Relaxed structures: Hf3Si2

In Hf3Si2, every Si atom was replaced by Ga, Sn or Pb. Each began in the structure of Hf3Si2, and the atoms and the lattice relaxed within its symmetry.

Hf3Si2 (P4/mbm), relaxed in optB86b-vdW (VASP):
{"group": "P4/mbm", "cell": {"a": 7.003, "c": 3.643}, "sites": [["Hf", "2a", 0, 0, 0], ["Hf", "4h", 0.1739, 0.6739, 0.5], ["Si", "4g", 0.1239, 0.3761, 0]]}

Hf3Si2 (P4/mbm), relaxed in r2SCAN+SOC (our DFT code):
{"group": "P4/mbm", "cell": {"a": 6.993, "c": 3.659}, "sites": [["Hf", "2a", 0, 0, 0], ["Hf", "4h", 0.1732, 0.6732, 0.5], ["Si", "4g", 0.1238, 0.3762, 0]]}

Hf3Si2 (P4/mbm), relaxed in MS-B86bl (VASP):
{"group": "P4/mbm", "cell": {"a": 6.997, "c": 3.646}, "sites": [["Hf", "2a", 0, 0, 0], ["Hf", "4h", 0.1738, 0.6738, 0.5], ["Si", "4g", 0.1237, 0.3763, 0]]}

Hf3Si2 (P4/mbm), relaxed in HSE06 (our DFT code):
{"group": "P4/mbm", "cell": {"a": 7.005, "c": 3.681}, "sites": [["Hf", "2a", 0, 0, 0], ["Hf", "4h", 0.1728, 0.6728, 0.5], ["Si", "4g", 0.1241, 0.3759, 0]]}

Hf3Ga2 (P4/mbm), relaxed in PBEsol (our DFT code):
{"group": "P4/mbm", "cell": {"a": 7.176, "c": 3.629}, "sites": [["Ga", "4g", 0.1236, 0.3764, 0], ["Hf", "2a", 0, 0, 0], ["Hf", "4h", 0.1765, 0.6765, 0.5]]}

Hf3Ga2 (P4/mbm), relaxed in r2SCAN+SOC (our DFT code):
{"group": "P4/mbm", "cell": {"a": 7.218, "c": 3.66}, "sites": [["Ga", "4g", 0.1239, 0.3761, 0], ["Hf", "2a", 0, 0, 0], ["Hf", "4h", 0.1758, 0.6758, 0.5]]}

Hf3Ga2 (P4/mbm), relaxed in MS-B86bl (VASP):
{"group": "P4/mbm", "cell": {"a": 7.21, "c": 3.65}, "sites": [["Ga", "4g", 0.1248, 0.3752, 0], ["Hf", "2a", 0, 0, 0], ["Hf", "4h", 0.1757, 0.6757, 0.5]]}

Hf3Ga2 (P4/mbm), relaxed in HSE06 (our DFT code):
{"group": "P4/mbm", "cell": {"a": 7.275, "c": 3.661}, "sites": [["Ga", "4g", 0.1239, 0.3761, 0], ["Hf", "2a", 0, 0, 0], ["Hf", "4h", 0.1758, 0.6758, 0.5]]}

Hf3Sn2 (P4/mbm), relaxed in PBEsol (our DFT code):
{"group": "P4/mbm", "cell": {"a": 7.531, "c": 3.791}, "sites": [["Hf", "2a", 0, 0, 0], ["Hf", "4h", 0.1664, 0.6664, 0.5], ["Sn", "4g", 0.1358, 0.3642, 0]]}

Hf3Sn2 (P4/mbm), relaxed in optB86b-vdW (VASP):
{"group": "P4/mbm", "cell": {"a": 7.564, "c": 3.812}, "sites": [["Hf", "2a", 0, 0, 0], ["Hf", "4h", 0.166, 0.666, 0.5], ["Sn", "4g", 0.1363, 0.3637, 0]]}

Hf3Sn2 (P4/mbm), relaxed in r2SCAN+SOC (our DFT code):
{"group": "P4/mbm", "cell": {"a": 7.561, "c": 3.841}, "sites": [["Hf", "2a", 0, 0, 0], ["Hf", "4h", 0.1661, 0.6661, 0.5], ["Sn", "4g", 0.1361, 0.3639, 0]]}

Hf3Sn2 (P4/mbm), relaxed in MS-B86bl (VASP):
{"group": "P4/mbm", "cell": {"a": 7.562, "c": 3.804}, "sites": [["Hf", "2a", 0, 0, 0], ["Hf", "4h", 0.1669, 0.667, 0.5], ["Sn", "4g", 0.1352, 0.3648, 0]]}

Hf3Sn2 (P4/mbm), relaxed in HSE06 (our DFT code):
{"group": "P4/mbm", "cell": {"a": 7.56, "c": 3.859}, "sites": [["Hf", "2a", 0, 0, 0], ["Hf", "4h", 0.1664, 0.6664, 0.5], ["Sn", "4g", 0.1358, 0.3642, 0]]}

Hf3Sn2 (P4/mbm), relaxed in optB88-vdW (CP2K):
{"group": "P4/mbm", "cell": {"a": 7.641, "c": 3.884}, "sites": [["Hf", "2a", 0, 0, 0], ["Hf", "4h", 0.1648, 0.6648, 0.5], ["Sn", "4g", 0.138, 0.362, 0]]}

Hf3Pb2 (P4/mbm), relaxed in r2SCAN (our DFT code):
{"group": "P4/mbm", "cell": {"a": 7.71, "c": 3.885}, "sites": [["Hf", "2a", 0, 0, 0], ["Hf", "4h", 0.1601, 0.6601, 0.5], ["Pb", "4g", 0.1424, 0.3576, 0]]}

Hf3Pb2 (P4/mbm), relaxed in PBEsol (our DFT code):
{"group": "P4/mbm", "cell": {"a": 7.665, "c": 3.845}, "sites": [["Hf", "2a", 0, 0, 0], ["Hf", "4h", 0.1611, 0.6611, 0.5], ["Pb", "4g", 0.1415, 0.3585, 0]]}

Hf3Pb2 (P4/mbm), relaxed in r2SCAN+SOC (our DFT code):
{"group": "P4/mbm", "cell": {"a": 7.699, "c": 3.872}, "sites": [["Hf", "2a", 0, 0, 0], ["Hf", "4h", 0.1592, 0.6592, 0.5], ["Pb", "4g", 0.1432, 0.3568, 0]]}

Hf3Pb2 (P4/mbm), relaxed in MS-B86bl (VASP):
{"group": "P4/mbm", "cell": {"a": 7.697, "c": 3.864}, "sites": [["Hf", "2a", 0, 0, 0], ["Hf", "4h", 0.1612, 0.6612, 0.5], ["Pb", "4g", 0.1415, 0.3585, 0]]}

Hf3Pb2 (P4/mbm), relaxed in HSE06 (our DFT code):
{"group": "P4/mbm", "cell": {"a": 7.705, "c": 3.892}, "sites": [["Hf", "2a", 0, 0, 0], ["Hf", "4h", 0.1606, 0.6606, 0.5], ["Pb", "4g", 0.1418, 0.3582, 0]]}

Hf3Ga2 (P4/mbm), held on the lattice of Hf3Si2, relaxed in r2SCAN (our DFT code):
{"group": "P4/mbm", "cell": {"a": 6.999, "c": 3.661}, "sites": [["Ga", "4g", 0.124, 0.376, 0], ["Hf", "2a", 0, 0, 0], ["Hf", "4h", 0.176, 0.676, 0.5]]}

Hf3Ga2 (P4/mbm), held on the lattice of Hf3Si2, relaxed in PBEsol (our DFT code):
{"group": "P4/mbm", "cell": {"a": 6.979, "c": 3.606}, "sites": [["Ga", "4g", 0.1237, 0.3763, 0], ["Hf", "2a", 0, 0, 0], ["Hf", "4h", 0.1765, 0.6765, 0.5]]}

Hf3Ga2 (P4/mbm), held on the lattice of Hf3Si2, relaxed in r2SCAN+SOC (our DFT code):
{"group": "P4/mbm", "cell": {"a": 6.993, "c": 3.659}, "sites": [["Ga", "4g", 0.1241, 0.3759, 0], ["Hf", "2a", 0, 0, 0], ["Hf", "4h", 0.1758, 0.6758, 0.5]]}

Hf3Ga2 (P4/mbm), held on the lattice of Hf3Si2, relaxed in MS-B86bl (VASP):
{"group": "P4/mbm", "cell": {"a": 6.997, "c": 3.646}, "sites": [["Ga", "4g", 0.1238, 0.3762, 0], ["Hf", "2a", 0, 0, 0], ["Hf", "4h", 0.1765, 0.6765, 0.5]]}

Hf3Ga2 (P4/mbm), held on the lattice of Hf3Si2, relaxed in HSE06 (our DFT code):
{"group": "P4/mbm", "cell": {"a": 7.005, "c": 3.68}, "sites": [["Ga", "4g", 0.1244, 0.3756, 0], ["Hf", "2a", 0, 0, 0], ["Hf", "4h", 0.1755, 0.6755, 0.5]]}
